Relaxed structures: NbFe2

In NbFe2, the spins of the Fe atoms were started parallel, alternating in sign from one plane of Fe to the next, or absent. The atoms, the lattice and the sizes of the moments relaxed in each state.

NbFe2 (P63/mmc), spins ferromagnetic, relaxed in PBE:
{"group": "P6_3/mmc", "cell": {"a": 4.8, "c": 7.847}, "sites": [["Fe", "2a", 0, 0, 0], ["Fe", "6h", 0.1681, 0.3363, 0.25], ["Nb", "4f", "1/3", "2/3", 0.563]]}

NbFe2 (P63/mmc), spins ferromagnetic, relaxed in r2SCAN (doubtful):
{"group": "P6_3/mmc", "cell": {"a": 4.887, "c": 7.952}, "sites": [["Fe", "2a", 0, 0, 0], ["Fe", "6h", 0.1689, 0.3378, 0.25], ["Nb", "4f", "1/3", "2/3", 0.5572]]}

NbFe2 (P63/mmc), no spin, relaxed in PBE:
{"group": "P6_3/mmc", "cell": {"a": 4.763, "c": 7.773}, "sites": [["Fe", "2a", 0, 0, 0], ["Fe", "6h", 0.171, 0.3419, 0.25], ["Nb", "4f", "1/3", "2/3", 0.5658]]}

NbFe2 (P63/mmc), no spin, relaxed in r2SCAN:
{"group": "P6_3/mmc", "cell": {"a": 4.726, "c": 7.727}, "sites": [["Fe", "2a", 0, 0, 0], ["Fe", "6h", 0.1709, 0.3419, 0.25], ["Nb", "4f", "1/3", "2/3", 0.5662]]}
